Relaxed structures: Rb

Films of Rb with (001) faces were cut to different thicknesses. Each has the bulk's composition, and bare surfaces. The in-plane lattice was held at the bulk's, and all atoms relaxed.

Rb (I4/mmm), relaxed in r2SCAN (our DFT code):
{"group": "I4/mmm", "cell": {"a": 5.848, "c": 5.553}, "sites": [["Rb", "2a", 0, 0, 0]]}

Rb (I4/mmm), relaxed in r2SCAN+SOC (our DFT code):
{"group": "I4/mmm", "cell": {"a": 5.847, "c": 5.553}, "sites": [["Rb", "2a", 0, 0, 0]]}

Rb (I4/mmm), relaxed in WC (SIESTA) (doubtful: it relaxed to a cell whose proportions differ from the given one's by over 8%):
{"group": "I4/mmm", "cell": {"a": 5.183, "c": 5.384}, "sites": [["Rb", "2a", 0, 0, 0]]}

The (001) surface of Rb (I4/mmm), 5.3 Å film, relaxed in r2SCAN (our DFT code):
2
Lattice="5.8486 0 0 0 5.8486 0 0 0 15.6641" pbc="T T F"
Rb 2.924 2.924 6.42
Rb 0 0 9.245

The (001) surface of Rb (I4/mmm), 5.3 Å film, relaxed in PBEsol (Quantum ESPRESSO):
2
Lattice="5.6933 0 0 0 5.6933 0 0 0 15.6641" pbc="T T F"
Rb 2.847 2.847 6.481
Rb 0 0 9.183

The (001) surface of Rb (I4/mmm), 5.3 Å film, relaxed in r2SCAN+SOC (our DFT code):
2
Lattice="5.8479 0 0 0 5.8479 0 0 0 15.6641" pbc="T T F"
Rb 2.924 2.924 6.42
Rb 0 0 9.244

The (001) surface of Rb (I4/mmm), 5.3 Å film, relaxed in WC (SIESTA):
2
Lattice="5.1697 0 0 0 5.1697 0 0 0 15.6641" pbc="T T F"
Rb 2.585 2.585 6.561
Rb 0 0 9.103

The (001) surface of Rb (I4/mmm), 10.7 Å film, relaxed in r2SCAN (our DFT code):
4
Lattice="5.8486 0 0 0 5.8486 0 0 0 20.9923" pbc="T T F"
Rb 2.924 2.924 6.288
Rb 0 0 9.144
Rb 2.924 2.924 11.848
Rb 0 0 14.704

The (001) surface of Rb (I4/mmm), 10.7 Å film, relaxed in PBEsol (Quantum ESPRESSO):
4
Lattice="5.6933 0 0 0 5.6933 0 0 0 20.9923" pbc="T T F"
Rb 2.847 2.847 6.383
Rb 0 0 9.143
Rb 2.847 2.847 11.85
Rb 0 0 14.609

The (001) surface of Rb (I4/mmm), 10.7 Å film, relaxed in r2SCAN+SOC (our DFT code):
4
Lattice="5.8479 0 0 0 5.8479 0 0 0 20.9923" pbc="T T F"
Rb 2.924 2.924 6.277
Rb 0 0 9.14
Rb 2.924 2.924 11.853
Rb 0 0 14.715

The (001) surface of Rb (I4/mmm), 10.7 Å film, relaxed in WC (SIESTA):
4
Lattice="5.1697 0 0 0 5.1697 0 0 0 20.9923" pbc="T T F"
Rb 2.585 2.585 6.367
Rb 0 0 9.153
Rb 2.585 2.585 11.84
Rb 0 0 14.625

The (001) surface of Rb (I4/mmm), 16.0 Å film, relaxed in r2SCAN (our DFT code):
6
Lattice="5.8486 0 0 0 5.8486 0 0 0 26.3206" pbc="T T F"
Rb 2.924 2.924 6.18
Rb 0 0 9.038
Rb 2.924 2.924 11.774
Rb 0 0 14.546
Rb 2.924 2.924 17.282
Rb 0 0 20.141

The (001) surface of Rb (I4/mmm), 16.0 Å film, relaxed in PBEsol (Quantum ESPRESSO):
6
Lattice="5.6933 0 0 0 5.6933 0 0 0 26.3206" pbc="T T F"
Rb 2.847 2.847 6.435
Rb 0 0 9.169
Rb 2.847 2.847 11.826
Rb 0 0 14.494
Rb 2.847 2.847 17.152
Rb 0 0 19.885

The (001) surface of Rb (I4/mmm), 16.0 Å film, relaxed in r2SCAN+SOC (our DFT code):
6
Lattice="5.8479 0 0 0 5.8479 0 0 0 26.3206" pbc="T T F"
Rb 2.924 2.924 6.179
Rb 0 0 9.034
Rb 2.924 2.924 11.774
Rb 0 0 14.547
Rb 2.924 2.924 17.287
Rb 0 0 20.142

The (001) surface of Rb (I4/mmm), 16.0 Å film, relaxed in WC (SIESTA):
6
Lattice="5.1697 0 0 0 5.1697 0 0 0 26.3206" pbc="T T F"
Rb 2.585 2.585 6.387
Rb 0 0 9.14
Rb 2.585 2.585 11.827
Rb 0 0 14.494
Rb 2.585 2.585 17.181
Rb 0 0 19.934

The (001) surface of Rb (I4/mmm), 21.3 Å film, relaxed in r2SCAN (our DFT code):
8
Lattice="5.8486 0 0 0 5.8486 0 0 0 31.6488" pbc="T T F"
Rb 2.924 2.924 6.081
Rb 0 0 8.921
Rb 2.924 2.924 11.662
Rb 0 0 14.445
Rb 2.924 2.924 17.203
Rb 0 0 19.987
Rb 2.924 2.924 22.728
Rb 0 0 25.568

The (001) surface of Rb (I4/mmm), 21.3 Å film, relaxed in PBEsol (Quantum ESPRESSO):
8
Lattice="5.6933 0 0 0 5.6933 0 0 0 31.6488" pbc="T T F"
Rb 2.847 2.847 6.431
Rb 0 0 9.154
Rb 2.847 2.847 11.813
Rb 0 0 14.493
Rb 2.847 2.847 17.156
Rb 0 0 19.836
Rb 2.847 2.847 22.495
Rb 0 0 25.217

The (001) surface of Rb (I4/mmm), 21.3 Å film, relaxed in r2SCAN+SOC (our DFT code):
8
Lattice="5.8479 0 0 0 5.8479 0 0 0 31.6488" pbc="T T F"
Rb 2.924 2.924 6.082
Rb 0 0 8.918
Rb 2.924 2.924 11.659
Rb 0 0 14.444
Rb 2.924 2.924 17.205
Rb 0 0 19.989
Rb 2.924 2.924 22.731
Rb 0 0 25.566

The (001) surface of Rb (I4/mmm), 21.3 Å film, relaxed in WC (SIESTA):
8
Lattice="5.1697 0 0 0 5.1697 0 0 0 31.6488" pbc="T T F"
Rb 2.585 2.585 6.392
Rb 0 0 9.154
Rb 2.585 2.585 11.824
Rb 0 0 14.481
Rb 2.585 2.585 17.168
Rb 0 0 19.825
Rb 2.585 2.585 22.495
Rb 0 0 25.256
